Relaxed structures: GaN5O14

Hydrostatic pressure was applied to GaN5O14. The atoms and the lattice relaxed at each pressure.

GaN5O14 (I-4), at 1.5 GPa, relaxed in r2SCAN+D3(BJ) (VASP):
{"group": "I-4", "cell": {"a": 8.832, "c": 5.731}, "sites": [["Ga", "2a", 0, 0, 0], ["N", "2d", 0, 0.5, 0.75], ["N", "8g", 0.1519, 0.8321, 0.3037], ["O", "4f", 0, 0.5, 0.5523], ["O", "8g", 0.0293, 0.7669, 0.2778], ["O", "8g", 0.0327, 0.1678, 0.8001], ["O", "8g", 0.2135, 0.2606, 0.5873]]}

GaN5O14 (I-4), at 1.5 GPa, relaxed in rev-vdW-DF2 (VASP):
{"group": "I-4", "cell": {"a": 8.943, "c": 5.746}, "sites": [["Ga", "2a", 0, 0, 0], ["N", "2d", 0, 0.5, 0.75], ["N", "8g", 0.1536, 0.8322, 0.304], ["O", "4f", 0, 0.5, 0.5514], ["O", "8g", 0.0316, 0.7672, 0.2845], ["O", "8g", 0.0331, 0.1678, 0.8029], ["O", "8g", 0.2118, 0.2638, 0.5911]]}

GaN5O14 (I-4), at 3 GPa, relaxed in r2SCAN+D3(BJ) (VASP):
{"group": "I-4", "cell": {"a": 8.615, "c": 5.719}, "sites": [["Ga", "2a", 0, 0, 0], ["N", "2d", 0, 0.5, 0.75], ["N", "8g", 0.1477, 0.8296, 0.3081], ["O", "4f", 0, 0.5, 0.5518], ["O", "8g", 0.0239, 0.7632, 0.2641], ["O", "8g", 0.0303, 0.1683, 0.7886], ["O", "8g", 0.2193, 0.2528, 0.5718]]}

GaN5O14 (I-4), at 3 GPa, relaxed in rev-vdW-DF2 (VASP):
{"group": "I-4", "cell": {"a": 8.683, "c": 5.745}, "sites": [["Ga", "2a", 0, 0, 0], ["N", "2d", 0, 0.5, 0.75], ["N", "8g", 0.1482, 0.8294, 0.309], ["O", "4f", 0, 0.5, 0.5513], ["O", "8g", 0.0246, 0.7628, 0.2672], ["O", "8g", 0.0301, 0.1685, 0.7895], ["O", "8g", 0.2184, 0.2541, 0.5721]]}

GaN5O14 (I-4), at 4.5 GPa, relaxed in r2SCAN+D3(BJ) (VASP):
{"group": "I-4", "cell": {"a": 8.467, "c": 5.701}, "sites": [["Ga", "2a", 0, 0, 0], ["N", "2d", 0, 0.5, 0.75], ["N", "8g", 0.1455, 0.8282, 0.3112], ["O", "4f", 0, 0.5, 0.5512], ["O", "8g", 0.0211, 0.761, 0.2569], ["O", "8g", 0.0287, 0.1689, 0.7817], ["O", "8g", 0.223, 0.2484, 0.5626]]}

GaN5O14 (I-4), at 4.5 GPa, relaxed in rev-vdW-DF2 (VASP):
{"group": "I-4", "cell": {"a": 8.517, "c": 5.728}, "sites": [["Ga", "2a", 0, 0, 0], ["N", "2d", 0, 0.5, 0.75], ["N", "8g", 0.1454, 0.828, 0.3123], ["O", "4f", 0, 0.5, 0.5506], ["O", "8g", 0.0211, 0.7607, 0.2578], ["O", "8g", 0.0281, 0.1691, 0.7814], ["O", "8g", 0.2226, 0.2483, 0.5612]]}
